Orthorhombic BaAl2ZrO6 from first principles

The starting structure is that of LaAlO3 (Imma), with La replaced by equal parts of Ba and Zr in one ordered arrangement.

We optimised the atoms and lattice with plane-wave PBE in VASP, keeping the symmetry. We then ran the hybrid HSE06@PBE (GPAW) and r2SCAN (VASP) on the result. For comparison we relaxed it with the machine-learned potential SevenNet-0.

Computing times, on virtual CPUs of a shared server
Method | k-points | One run
PBE (VASP) | 7×7×7 | not given
r2SCAN (VASP) | 7×7×7 | not given
HSE06@PBE (GPAW) | 4×4×4 | 5.3 min on 4 CPUs
SevenNet-0 | n/a | under 1 s on 1 CPU
One run is the wall time to compute the 10-atom cell from scratch, at fixed geometry with those k-points, plus any analysis of its bands, orbitals and charges, which differs between methods.

A machine-learned potential finds that this structure, once disturbed, distorts and gains at least 20 meV per atom.

data_BaAl2ZrO6
_symmetry_space_group_name_H-M 'Imm2'
_symmetry_Int_Tables_number 44
_cell_length_a 5.521
_cell_length_b 7.611
_cell_length_c 5.372
_cell_angle_alpha 90
_cell_angle_beta 90
_cell_angle_gamma 90
loop_
_atom_site_label
_atom_site_fract_x
_atom_site_fract_y
_atom_site_fract_z
O1 0.2807 0.3024 0.2835
O2 0.5 0 0.0445
O3 0 0 0.3546
Al1 0 0.2591 0.5009
Zr1 0 0 0.9626
Ba1 0 0.5 0.0024

Zr has 5 O at 2.11 to 2.16 Å; Al has 6 O at 1.85 to 2.12 Å.

Band gap (eV): PBE gives 3.31, HSE06@PBE gives 5.25, r2SCAN gives 3.77
Formation energy (eV/atom): PBE gives −2.911, SevenNet-0 gives −2.933
Volume per atom (Å³): PBE gives 11.29, SevenNet-0 gives 11.23
Harmonic-mean electron mass (m_e): PBE gives 1.553, r2SCAN gives 1.536
Harmonic-mean hole mass (m_e): PBE gives 1.28, r2SCAN gives 1.30

In PBE the gap is direct; the valence edge is mainly O p; the conduction edge is mainly Zr d.

At 0 K, SevenNet-0 finds it unstable, with imaginary vibration at the zone centre (down to 192i cm⁻¹).